Computed properties of BeZn4S4Se (Imm2)

BeZn4S4Se was built from MgZn4S4Se (Imm2; itself made from Zn5S4Se by substitution) by replacing Mg by Be.

How was it computed?
Structure relaxed by r2SCAN in a DFT program. Also run on that structure: the hybrid HSE06.

Computing times, on virtual CPUs of a shared AMD EPYC server
Method | k-points | One run
r2SCAN | 7×7×7 | 2 min on 1 CPU
r2SCAN+rVV10 | 7×7×7 | 2 min on 4 CPUs
HSE06 | 4×4×4 | 72 s on 2 CPUs
HISS+SOC | 4×4×4 | 3.6 min on 6 CPUs
One run is the wall time to compute the 10-atom cell from scratch, at fixed geometry with those k-points, plus any analysis of its bands, orbitals and charges, which differs between methods.

The formation energy's elemental references include the S8 molecule. For the thermal conductivity, force constants were fitted to randomly displaced supercells, with k-meshes of their own, for the phonons' Boltzmann equation with three-phonon, four-phonon and isotope scattering. The crystal is perfect, ordered and at its 0 K volume, and conduction and scattering by electrons are left out. With r2SCAN or PBEsol, half of about 90 measured crystals came within a fifth and nine in ten within a factor of 2, not counting the softest and most anharmonic, for which no value is given. A random alloy can conduct several times less than an ordered one, and tens of times less if its masses differ widely. A learned potential lacks long-range dipole forces, and is typically 10 to 25% from DFT.

Where are the atoms?
The crystal is orthorhombic, Imm2 (No. 44), with a = 3.766 Å, b = 3.766 Å, c = 26.894 Å. Its sites are Be 2a (0, 0, 0.9022); S 2b (1/2, 0, 0.3610), 2b (0, 1/2, 0.4433), 2b (0, 1/2, 0.0452), 2b (1/2, 0, 0.1468); Zn 2a (0, 0, 0.6976), 2a (0, 0, 0.3099), 2a (0, 0, 0.4944), 2a (0, 0, 0.0959); Se 2b (0, 1/2, 0.2537).

What does the calculation predict?
Property | r2SCAN | HSE06
Band gap (eV) | 2.74 | 3.35
Formation energy (eV/atom) | −0.983 | n/a
Volume per atom (Å³) | 19.07 | n/a
Mean lattice thermal conductivity at 300 K (W/(m K)) | 14.2 | n/a

In r2SCAN the gap is direct; the valence edge is mainly Se p and S p; the conduction edge is mainly Zn s and S s.

What is known of its stability?
At 0 K, r2SCAN finds no imaginary vibration at the zone centre.